Computed properties of MgMnW2O8 (P-1)

This crystal was derived from MgWO4 (P2/c) by making a 2 + 2 superlattice of Mg and Mn (001) planes.

Structure relaxed by HSE06 in our DFT code. Relaxed separately: r2SCAN (our DFT code) and the machine-learned potential PET-OMat-S.

Computing times, on virtual CPUs of a shared AMD EPYC server
Method | k-points | One run
HSE06 (our DFT code) | 5×4×2 | 1.7 min on 6 CPUs
r2SCAN (our DFT code) | 5×4×2 | 1.8 min on 2 CPUs
r2SCAN+rVV10 (our DFT code) | 5×4×2 | 62 s on 2 CPUs
mTASK (VASP) | 5×4×2 | not given
HISS (our DFT code) | 4×3×2 | 98 s on 4 CPUs
PET-OMat-S | n/a | under 1 s on 1 CPU
PBEsol+DMFT (w2dynamics) | 8×6×4 | not given
One run is the wall time to compute the 24-atom cell from scratch, at fixed geometry with those k-points, plus any analysis of its bands, orbitals and charges, which differs between methods. Semilocal runs correct the energies, forces and stresses of HISS (our DFT code) for a coarse k-mesh, and a single run's time leaves them out. DMFT's k-points and times are for primitive cells, which can have fewer atoms, and one run covers its bands and all the iterations of its loop.

Spin-orbit coupling is left out of the properties listed below, though the crystal holds W. The formation energy's elemental references include antiferromagnetic fcc Mn. Bulk MgMnW2O8 (2 + 2 superlattice) was computed with parallel spins. At its relaxed geometry under PBEsol, one antiparallel start ends about 25 meV per magnetic atom lower, so the moment, gap and stability given are not the ground state's.

The crystal is triclinic, P-1 (No. 2), with a = 4.758 Å, b = 5.736 Å, c = 9.907 Å, α = 90.1°, β = 90.9°, γ = 90.1°. Its sites are O 2i (0.243, 0.872, 0.050), 2i (0.749, 0.126, 0.446), 2i (0.248, 0.119, 0.807), 2i (0.246, 0.134, 0.297), 2i (0.296, 0.609, 0.279), 2i (0.719, 0.399, 0.219), 2i (0.288, 0.397, 0.528), 2i (0.288, 0.393, 0.032); Mn 2i (0.001, 0.180, 0.626); Mg 2i (0.000, 0.177, 0.124); W 2i (0.502, 0.323, 0.372), 2i (0.501, 0.684, 0.122).

Band gap (eV): HSE06 gives 3.35, r2SCAN gives 1.70
Formation energy (eV/atom): HSE06 gives −2.305, r2SCAN gives −2.480
Spin moment per atom (μB): HSE06 gives 0.42, r2SCAN gives 0.42
Volume per atom (Å³): HSE06 gives 11.26, r2SCAN gives 11.17, PET-OMat-S gives 11.82

Dynamical mean-field theory (PBEsol+DMFT in w2dynamics; U = 6.8 eV and J = 0.76 eV on Mn d; a static U of 8 eV on O p) describes the paramagnet at 600 K. Such results depend on U and J, and a gap is typically 0.6 eV off. The paramagnet is an insulator, whose states are 57% Mn d just below the gap and 1% just above. It has a gap of about 2.8 eV and unscreened d moments of up to 4.8 μB.

At 0 K, PBEsol in our DFT code finds no imaginary vibration at the zone centre.